Relaxed structures: NbW4S10

Sheets with different numbers of layers were taken from layered NbW4S10, stacked as in the bulk. Each sheet stands free in vacuum, and its atoms and in-plane lattice relaxed.

A sheet of NbW4S10 (Cm), 1 layer, relaxed in r2SCAN+D3(BJ):
15
Lattice="3.2108 0 0 -1.6054 13.9242 0 0 0 16.1796" pbc="T T F"
S 0 1.904 6.544
S 1.605 4.65 6.537
S 0 7.39 6.542
S 1.605 10.138 6.528
S 0 13.053 6.554
W 0 0.058 8.092
W 1.605 2.817 8.092
W 0 5.559 8.092
W 1.605 8.305 8.092
Nb 0 11.102 8.092
S 0 1.904 9.639
S 1.605 4.65 9.647
S 0 7.39 9.641
S 0 13.053 9.629
S 1.605 10.138 9.655

A sheet of NbW4S10 (Cm), 1 layer, relaxed in rVV10:
15
Lattice="3.2514 0 0 -1.6257 14.1 0 0 0 16.1796" pbc="T T F"
S 0 1.926 6.521
S 1.626 4.708 6.513
S 0 7.484 6.518
S 1.626 10.27 6.507
S 0 13.215 6.531
W 0 0.056 8.092
W 1.626 2.852 8.092
W 0 5.63 8.092
W 1.626 8.413 8.092
Nb 0 11.243 8.092
S 0 1.926 9.662
S 1.626 4.708 9.67
S 0 7.484 9.665
S 1.626 10.269 9.677
S 0 13.215 9.652

A sheet of NbW4S10 (Cm), 2 layers, relaxed in r2SCAN+D3(BJ):
30
Lattice="3.2109 0 0 -1.6055 13.9167 0 0 0 22.3006" pbc="T T F"
S 1.605 10.135 6.54
S 0 1.896 6.57
S 1.605 4.642 6.558
S 0 7.386 6.558
S 0 13.046 6.574
W 0 0.05 8.119
W 1.605 2.811 8.116
W 0 5.556 8.111
W 1.605 8.304 8.107
Nb 0 11.097 8.108
S 0 1.897 9.658
S 1.605 4.647 9.659
S 0 7.391 9.65
S 1.605 10.135 9.668
S 0 13.036 9.651
S 0 5.576 12.644
S 1.605 8.322 12.646
S 0 11.071 12.633
S 0 0.054 12.661
S 1.605 2.826 12.652
W 1.605 0.983 14.193
W 0 3.743 14.191
W 1.605 6.488 14.189
W 0 9.236 14.189
Nb 1.605 12.027 14.195
S 0 0.058 15.736
S 1.605 2.83 15.74
S 0 5.578 15.745
S 1.605 8.32 15.74
S 0 11.064 15.763

A sheet of NbW4S10 (Cm), 2 layers, relaxed in rVV10:
30
Lattice="3.2535 0 0 -1.6267 14.1023 0 0 0 22.3006" pbc="T T F"
S 0 1.921 6.525
S 1.627 4.705 6.513
S 0 7.488 6.512
S 1.627 10.275 6.495
S 0 13.219 6.529
W 0 0.049 8.097
W 1.627 2.849 8.095
W 0 5.632 8.089
W 1.627 8.419 8.085
Nb 0 11.247 8.086
S 0 1.921 9.662
S 1.627 4.711 9.662
S 0 7.493 9.653
S 1.627 10.276 9.669
S 0 13.208 9.654
S 1.627 2.861 12.649
S 0 5.65 12.642
S 1.627 8.434 12.644
S 0 11.221 12.632
S 0 0.049 12.657
W 1.627 0.991 14.214
W 0 3.791 14.212
W 1.627 6.574 14.211
W 0 9.361 14.211
Nb 1.627 12.187 14.218
S 0 0.055 15.781
S 1.627 2.864 15.784
S 0 5.651 15.789
S 1.627 8.431 15.786
S 0 11.213 15.808
